Relaxed structures: In3Al2N5

One point defect at a time was put into In3Al2N5: N vacancy (site 3 of 3); In vacancy (site 1 of 2); In vacancy (site 2 of 2). The perfect cell has 40 atoms. Its lattice was held, and the atoms relaxed.

In3Al2N5 (R-3m), relaxed in r2SCAN+D3(BJ)-ATM:
{"group": "R-3m", "cell": {"a": 3.111, "c": 38.598}, "sites": [["Al", "6c", 0, 0, 0.3988], ["In", "3a", 0, 0, 0], ["In", "6c", 0, 0, 0.2024], ["N", "3b", 0, 0, 0.5], ["N", "6c", 0, 0, 0.0939], ["N", "6c", 0, 0, 0.2964]]}

A neutral N vacancy (site 3 of 3) in In3Al2N5 (R-3m), 40-atom cell, relaxed in r2SCAN:
{"group": "R3m", "cell": {"a": 6.238, "c": 38.692}, "sites": [["Al", "3a", 0, 0, 0.3981], ["Al", "3a", 0, 0, 0.601], ["Al", "9b", 0.1678, 0.3357, 0.9349], ["Al", "9b", 0.1777, 0.3555, 0.7336], ["In", "3a", 0, 0, 0.2026], ["In", "3a", 0, 0, 0.7971], ["In", "3a", 0, 0, 0.9986], ["In", "9b", 0.1676, 0.3351, 0.5363], ["In", "9b", 0.168, 0.3361, 0.1319], ["In", "9b", 0.1724, 0.3449, 0.3341], ["N", "3a", 0, 0, 0.0948], ["N", "3a", 0, 0, 0.2978], ["N", "3a", 0, 0, 0.5001], ["N", "3a", 0, 0, 0.9053], ["N", "9b", 0.0003, 0.5002, 0.4994], ["N", "9b", 0.0018, 0.5009, 0.9059], ["N", "9b", 0.0048, 0.5024, 0.7039], ["N", "9b", 0.1684, 0.3368, 0.6284], ["N", "9b", 0.17, 0.34, 0.4251]]}

A neutral N vacancy (site 3 of 3) in In3Al2N5 (R-3m), 40-atom cell, relaxed in PBEsol:
{"group": "R3m", "cell": {"a": 6.235, "c": 38.651}, "sites": [["Al", "3a", 0, 0, 0.3981], ["Al", "3a", 0, 0, 0.601], ["Al", "9b", 0.1679, 0.3358, 0.9349], ["Al", "9b", 0.1773, 0.3545, 0.7336], ["In", "3a", 0, 0, 0.2026], ["In", "3a", 0, 0, 0.7972], ["In", "3a", 0, 0, 0.9986], ["In", "9b", 0.1676, 0.3352, 0.5363], ["In", "9b", 0.168, 0.336, 0.1319], ["In", "9b", 0.1723, 0.3447, 0.3341], ["N", "3a", 0, 0, 0.0948], ["N", "3a", 0, 0, 0.2978], ["N", "3a", 0, 0, 0.5], ["N", "3a", 0, 0, 0.9055], ["N", "9b", 0.0005, 0.5002, 0.4994], ["N", "9b", 0.0019, 0.5009, 0.9061], ["N", "9b", 0.0047, 0.5023, 0.7039], ["N", "9b", 0.1682, 0.3364, 0.6284], ["N", "9b", 0.1702, 0.3404, 0.4249]]}

A neutral N vacancy (site 3 of 3) in In3Al2N5 (R-3m), 40-atom cell, relaxed in r2SCAN+D3(BJ)-ATM:
{"group": "R3m", "cell": {"a": 6.222, "c": 38.598}, "sites": [["Al", "3a", 0, 0, 0.3981], ["Al", "3a", 0, 0, 0.601], ["Al", "9b", 0.1679, 0.3358, 0.9349], ["Al", "9b", 0.1775, 0.3549, 0.7335], ["In", "3a", 0, 0, 0.2026], ["In", "3a", 0, 0, 0.7971], ["In", "3a", 0, 0, 0.9986], ["In", "9b", 0.1676, 0.3351, 0.5363], ["In", "9b", 0.168, 0.3361, 0.1319], ["In", "9b", 0.1726, 0.3451, 0.3342], ["N", "3a", 0, 0, 0.0948], ["N", "3a", 0, 0, 0.2978], ["N", "3a", 0, 0, 0.5001], ["N", "3a", 0, 0, 0.9053], ["N", "9b", 0.0004, 0.5002, 0.4994], ["N", "9b", 0.0018, 0.5009, 0.9059], ["N", "9b", 0.0047, 0.5024, 0.7039], ["N", "9b", 0.1683, 0.3367, 0.6285], ["N", "9b", 0.17, 0.3399, 0.4251]]}

A neutral In vacancy (site 1 of 2) in In3Al2N5 (R-3m), 40-atom cell, spin-polarized, relaxed in r2SCAN:
{"group": "R3m", "cell": {"a": 6.238, "c": 38.692}, "sites": [["Al", "3a", 0, 0, 0.1016], ["Al", "3a", 0, 0, 0.8992], ["Al", "9b", 0.168, 0.336, 0.232], ["Al", "9b", 0.1736, 0.3472, 0.4321], ["In", "3a", 0, 0, 0.2955], ["In", "3a", 0, 0, 0.4986], ["In", "9b", 0.0002, 0.5001, 0.4999], ["In", "9b", 0.0016, 0.5008, 0.7032], ["In", "9b", 0.0028, 0.5014, 0.299], ["N", "3a", 0, 0, 0.0005], ["N", "3a", 0, 0, 0.204], ["N", "3a", 0, 0, 0.4063], ["N", "3a", 0, 0, 0.594], ["N", "3a", 0, 0, 0.7964], ["N", "9b", 0.0004, 0.5002, 0.2036], ["N", "9b", 0.0008, 0.5004, 0.7973], ["N", "9b", 0.0027, 0.5014, 0.5936], ["N", "9b", 0.0156, 0.5078, 0.9985], ["N", "9b", 0.1725, 0.345, 0.7414]]}

A neutral In vacancy (site 1 of 2) in In3Al2N5 (R-3m), 40-atom cell, spin-polarized, relaxed in PBEsol (doubtful):
{"group": "R3m", "cell": {"a": 6.235, "c": 38.651}, "sites": [["Al", "3a", 0, 0, 0.1012], ["Al", "3a", 0, 0, 0.8991], ["Al", "9b", 0.1677, 0.3353, 0.2321], ["Al", "9b", 0.1733, 0.3466, 0.432], ["In", "3a", 0, 0, 0.2963], ["In", "3a", 0, 0, 0.4988], ["In", "9b", 0, 0.5, 0.4997], ["In", "9b", 0.0013, 0.5006, 0.7032], ["In", "9b", 0.0041, 0.502, 0.2991], ["N", "3a", 0, 0, 0.0003], ["N", "3a", 0, 0, 0.2042], ["N", "3a", 0, 0, 0.4065], ["N", "3a", 0, 0, 0.5937], ["N", "3a", 0, 0, 0.7962], ["N", "9b", 0.0033, 0.5016, 0.5936], ["N", "9b", 0.0148, 0.5074, 0.9984], ["N", "9b", 0.1669, 0.3337, 0.537], ["N", "9b", 0.1669, 0.3338, 0.1306], ["N", "9b", 0.1733, 0.3466, 0.7413]]}

A neutral In vacancy (site 1 of 2) in In3Al2N5 (R-3m), 40-atom cell, spin-polarized, relaxed in r2SCAN+D3(BJ)-ATM:
{"group": "R3m", "cell": {"a": 6.222, "c": 38.598}, "sites": [["Al", "3a", 0, 0, 0.3992], ["Al", "3a", 0, 0, 0.6017], ["Al", "9b", 0.1679, 0.3359, 0.732], ["Al", "9b", 0.1734, 0.3468, 0.9321], ["In", "3a", 0, 0, 0.7956], ["In", "3a", 0, 0, 0.9987], ["In", "9b", 0.0003, 0.5001, 0.9999], ["In", "9b", 0.0016, 0.5008, 0.2032], ["In", "9b", 0.0029, 0.5014, 0.799], ["N", "3a", 0, 0, 0.094], ["N", "3a", 0, 0, 0.2964], ["N", "3a", 0, 0, 0.5004], ["N", "3a", 0, 0, 0.704], ["N", "3a", 0, 0, 0.9064], ["N", "9b", 0.0004, 0.5002, 0.7036], ["N", "9b", 0.0008, 0.5004, 0.2972], ["N", "9b", 0.0027, 0.5013, 0.0936], ["N", "9b", 0.0151, 0.5075, 0.4986], ["N", "9b", 0.1723, 0.3445, 0.2413]]}

A neutral In vacancy (site 2 of 2) in In3Al2N5 (R-3m), 40-atom cell, spin-polarized, relaxed in r2SCAN:
{"group": "R-3m", "cell": {"a": 6.238, "c": 38.692}, "sites": [["Al", "6c", 0, 0, 0.3983], ["Al", "18h", 0.0139, 0.5069, 0.6041], ["In", "6c", 0, 0, 0.2036], ["In", "9e", 0, 0.5, 0], ["In", "18h", 0.0005, 0.5002, 0.7972], ["N", "3b", 0, 0, 0.5], ["N", "6c", 0, 0, 0.0938], ["N", "6c", 0, 0, 0.2962], ["N", "9d", 0, 0.5, 0.5], ["N", "18h", 0, 0.5, 0.9054], ["N", "18h", 0.0124, 0.5062, 0.2945]]}

A neutral In vacancy (site 2 of 2) in In3Al2N5 (R-3m), 40-atom cell, spin-polarized, relaxed in PBEsol (doubtful):
{"group": "R-3m", "cell": {"a": 6.235, "c": 38.651}, "sites": [["Al", "6c", 0, 0, 0.3981], ["Al", "18h", 0.0132, 0.5066, 0.6043], ["In", "6c", 0, 0, 0.2037], ["In", "9e", 0, 0.5, 0], ["In", "18h", 0.0002, 0.5001, 0.7971], ["N", "3b", 0, 0, 0.5], ["N", "6c", 0, 0, 0.0937], ["N", "6c", 0, 0, 0.2957], ["N", "9d", 0, 0.5, 0.5], ["N", "18h", 0.0004, 0.5002, 0.9052], ["N", "18h", 0.0134, 0.5067, 0.2946]]}

A neutral In vacancy (site 2 of 2) in In3Al2N5 (R-3m), 40-atom cell, spin-polarized, relaxed in r2SCAN+D3(BJ)-ATM:
{"group": "R-3m", "cell": {"a": 6.222, "c": 38.598}, "sites": [["Al", "6c", 0, 0, 0.3983], ["Al", "18h", 0.0136, 0.5068, 0.6041], ["In", "6c", 0, 0, 0.2036], ["In", "9e", 0, 0.5, 0], ["In", "18h", 0.0005, 0.5003, 0.7972], ["N", "3b", 0, 0, 0.5], ["N", "6c", 0, 0, 0.0938], ["N", "6c", 0, 0, 0.2962], ["N", "9d", 0, 0.5, 0.5], ["N", "18h", 0, 0.5, 0.9054], ["N", "18h", 0.0121, 0.506, 0.2945]]}
